Trigonal CdMnSeTe from first principles

The starting structure is that of CdMnTe2 (R3m), with 1/2 of the Te replaced by Se in one ordered arrangement.

We optimised the atoms and lattice with plane-wave PBEsol in VASP, keeping the symmetry. For comparison we relaxed it with r2SCAN (GPAW) and PBE (GPAW).

Computing times, on virtual CPUs of a shared server
Method | k-points | One run
PBEsol (VASP) | 7×7×7 | not given
PBE (GPAW) | 7×7×7 | 2.6 min on 4 CPUs
r2SCAN (GPAW) | 7×7×7 | 5.3 min on 8 CPUs
One run is the wall time to compute the 4-atom cell from scratch, at fixed geometry with those k-points, plus any analysis of its bands, orbitals and charges, which differs between methods.

Spin-orbit coupling is left out of the properties listed below, though the crystal holds Te. The formation energy's elemental references include antiferromagnetic fcc Mn. The spins were started parallel.

The crystal is trigonal, R3m (No. 160, hexagonal axes), with a = 4.362 Å, c = 21.126 Å. Its sites are Mn 3a (0, 0, 0.5081); Se 3a (0, 0, 0.8682); Cd 3a (0, 0, 0.9929); Te 3a (0, 0, 0.3807). Mn has 3 Se at 2.58 and 1 Te at 2.69 Å; Cd has 1 Se at 2.63 and 3 Te at 2.77 Å.

In PBEsol an antiparallel order lies 102 meV per Mn atom lower and has a gap of 1.06 eV.

Property | PBEsol | r2SCAN | PBE
Band gap (eV) | 0.31 | 0.87 | 0.40
Formation energy (eV/atom) | −0.239 | n/a | −0.350
Spin moment per atom (μB) | 1.25 | 1.25 | 1.25
Volume per atom (Å³) | 29.00 | 30.10 | 30.45
Harmonic-mean electron mass (m_e) | 0.773 | 0.100 | 0.057
Harmonic-mean hole mass (m_e) | 0.13 | 0.22 | 0.14

In PBEsol the valence edge is mainly Te p and Se p; the conduction edge is mainly Mn d.